Relaxed structures: K2NaAlF6

Biaxial strain was applied to K2NaAlF6 in the (111) plane. Positive strain is tensile. The atoms and the rest of the lattice relaxed, so that the only stress is the imposed one.

K2NaAlF6 (Fm-3m), -2% biaxial strain in the (111) plane, relaxed in PBEsol (our DFT code):
{"group": "R-3m", "cell": {"a": 5.627, "c": 14.287}, "sites": [["Al", "3a", 0, 0, 0], ["F", "18h", 0.0305, 0.5152, 0.7404], ["K", "6c", 0, 0, 0.2503], ["Na", "3b", 0, 0, 0.5]]}

K2NaAlF6 (Fm-3m), -2% biaxial strain in the (111) plane, relaxed in r2SCAN (our DFT code):
{"group": "R-3m", "cell": {"a": 5.602, "c": 14.215}, "sites": [["Al", "3a", 0, 0, 0], ["F", "18h", 0.0304, 0.5152, 0.7405], ["K", "6c", 0, 0, 0.2497], ["Na", "3b", 0, 0, 0.5]]}

K2NaAlF6 (Fm-3m), -2% biaxial strain in the (111) plane, relaxed in PBE (CP2K):
{"group": "R-3m", "cell": {"a": 5.741, "c": 14.555}, "sites": [["Al", "3a", 0, 0, 0], ["F", "18h", 0.0332, 0.5166, 0.7398], ["K", "6c", 0, 0, 0.2502], ["Na", "3b", 0, 0, 0.5]]}

K2NaAlF6 (Fm-3m), -1% biaxial strain in the (111) plane, relaxed in PBEsol (our DFT code):
{"group": "R-3m", "cell": {"a": 5.685, "c": 14.173}, "sites": [["Al", "3a", 0, 0, 0], ["F", "18h", 0.0326, 0.5163, 0.7409], ["K", "6c", 0, 0, 0.2501], ["Na", "3b", 0, 0, 0.5]]}

K2NaAlF6 (Fm-3m), -1% biaxial strain in the (111) plane, relaxed in r2SCAN (our DFT code):
{"group": "R-3m", "cell": {"a": 5.659, "c": 14.106}, "sites": [["Al", "3a", 0, 0, 0], ["F", "18h", 0.0324, 0.5162, 0.741], ["K", "6c", 0, 0, 0.2498], ["Na", "3b", 0, 0, 0.5]]}

K2NaAlF6 (Fm-3m), -1% biaxial strain in the (111) plane, relaxed in PBE (CP2K):
{"group": "R-3m", "cell": {"a": 5.8, "c": 14.445}, "sites": [["Al", "3a", 0, 0, 0], ["F", "18h", 0.0354, 0.5177, 0.7403], ["K", "6c", 0, 0, 0.2501], ["Na", "3b", 0, 0, 0.5]]}

K2NaAlF6 (Fm-3m), +1% biaxial strain in the (111) plane, relaxed in PBEsol (our DFT code):
{"group": "R-3m", "cell": {"a": 5.8, "c": 13.966}, "sites": [["Al", "3a", 0, 0, 0], ["F", "18h", 0.0367, 0.5183, 0.7418], ["K", "6c", 0, 0, 0.2499], ["Na", "3b", 0, 0, 0.5]]}

K2NaAlF6 (Fm-3m), +1% biaxial strain in the (111) plane, relaxed in r2SCAN (our DFT code):
{"group": "R-3m", "cell": {"a": 5.773, "c": 13.905}, "sites": [["Al", "3a", 0, 0, 0], ["F", "18h", 0.0364, 0.5182, 0.7418], ["K", "6c", 0, 0, 0.2501], ["Na", "3b", 0, 0, 0.5]]}

K2NaAlF6 (Fm-3m), +1% biaxial strain in the (111) plane, relaxed in PBE (CP2K):
{"group": "R-3m", "cell": {"a": 5.917, "c": 14.262}, "sites": [["Al", "3a", 0, 0, 0], ["F", "18h", 0.0393, 0.5196, 0.741], ["K", "6c", 0, 0, 0.2499], ["Na", "3b", 0, 0, 0.5]]}

K2NaAlF6 (Fm-3m), +2% biaxial strain in the (111) plane, relaxed in PBEsol (our DFT code):
{"group": "R-3m", "cell": {"a": 5.857, "c": 13.873}, "sites": [["Al", "3a", 0, 0, 0], ["F", "18h", 0.0387, 0.5194, 0.7422], ["K", "6c", 0, 0, 0.2498], ["Na", "3b", 0, 0, 0.5]]}

K2NaAlF6 (Fm-3m), +2% biaxial strain in the (111) plane, relaxed in r2SCAN (our DFT code):
{"group": "R-3m", "cell": {"a": 5.831, "c": 13.813}, "sites": [["Al", "3a", 0, 0, 0], ["F", "18h", 0.0384, 0.5192, 0.7422], ["K", "6c", 0, 0, 0.2503], ["Na", "3b", 0, 0, 0.5]]}

K2NaAlF6 (Fm-3m), +2% biaxial strain in the (111) plane, relaxed in PBE (CP2K):
{"group": "R-3m", "cell": {"a": 5.976, "c": 14.174}, "sites": [["Al", "3a", 0, 0, 0], ["F", "18h", 0.0414, 0.5207, 0.7414], ["K", "6c", 0, 0, 0.2497], ["Na", "3b", 0, 0, 0.5]]}

K2NaAlF6 (Fm-3m), +2% biaxial strain in the (111) plane, other dimensions held, relaxed in PBEsol (our DFT code):
{"group": "R-3m", "cell": {"a": 5.857, "c": 14.066}, "sites": [["Al", "3a", 0, 0, 0], ["F", "18h", 0.0387, 0.5193, 0.7415], ["K", "6c", 0, 0, 0.2497], ["Na", "3b", 0, 0, 0.5]]}

K2NaAlF6 (Fm-3m), +2% biaxial strain in the (111) plane, other dimensions held, relaxed in r2SCAN (our DFT code):
{"group": "R-3m", "cell": {"a": 5.831, "c": 14.002}, "sites": [["Al", "3a", 0, 0, 0], ["F", "18h", 0.0384, 0.5192, 0.7415], ["K", "6c", 0, 0, 0.25], ["Na", "3b", 0, 0, 0.5]]}

K2NaAlF6 (Fm-3m), +2% biaxial strain in the (111) plane, other dimensions held, relaxed in PBE (CP2K):
{"group": "R-3m", "cell": {"a": 5.976, "c": 14.35}, "sites": [["Al", "3a", 0, 0, 0], ["F", "18h", 0.0414, 0.5207, 0.7408], ["K", "6c", 0, 0, 0.2496], ["Na", "3b", 0, 0, 0.5]]}
